Crystal record: Ag2SbGaTe4 (Aem2)

This crystal was derived from Ag2SbGaTe4 (Fmm2) by rearranging the Ag and Sb atoms into a pattern of space group Aem2.

We optimised the atoms and lattice with plane-wave r2SCAN in VASP, keeping the symmetry. We then ran the hybrid HSE06 (VASP) on the result. For comparison we relaxed it with PBEsol (VASP).

Computing times, on virtual CPUs of a shared Intel Xeon server
Method | k-points | One run
r2SCAN (VASP) | 5×5×4 | not given
r2SCAN (GPAW) | 5×5×4 | 34 min on 8 CPUs
PBEsol (VASP) | 5×5×4 | not given
rMS-RPBEl (VASP) | 5×5×4 | not given
HSE06 (VASP) | 6×6×4 | not given
One run is the wall time to compute the 16-atom cell from scratch, at fixed geometry with those k-points, plus any analysis of its bands, orbitals and charges, which differs between methods. HSE06 (VASP) takes its exact exchange from every second k-point along each axis.

A machine-learned potential finds that this structure, once disturbed, distorts and gains at least 23 meV per atom. Spin-orbit coupling is left out of the properties listed below, though the crystal holds Sb and Te.

data_Ag2SbGaTe4
_symmetry_space_group_name_H-M 'Aem2'
_symmetry_Int_Tables_number 39
_cell_length_a 9.019
_cell_length_b 9.345
_cell_length_c 12.905
_cell_angle_alpha 90
_cell_angle_beta 90
_cell_angle_gamma 90
loop_
_atom_site_label
_atom_site_fract_x
_atom_site_fract_y
_atom_site_fract_z
Ga1 0.241 0.25 0.9899
Ag1 0 0 0.2512
Sb1 0.5 0 0.2386
Ag2 0.2215 0.25 0.4966
Te1 0.235 0.0129 0.1056
Te2 0.4986 0.25 0.389
Te3 0.0181 0.25 0.8649

Property | Method and value
Band gap (eV) | r2SCAN gives 0.46, HSE06 gives 0.85, PBEsol gives 0.19
Formation energy (eV/atom) | r2SCAN gives −0.111, PBEsol gives −0.022
Volume per atom (Å³) | r2SCAN gives 33.99, PBEsol gives 32.86
Harmonic-mean hole mass (m_e) | r2SCAN gives 0.47

In r2SCAN the gap is indirect; the valence edge is mainly Te p and Ag d.

At 0 K, the machine-learned potential PET-MAD-S 1.6 finds it unstable against strain. In r2SCAN another ordering, of space group Fmm2, lies 36 meV/atom lower.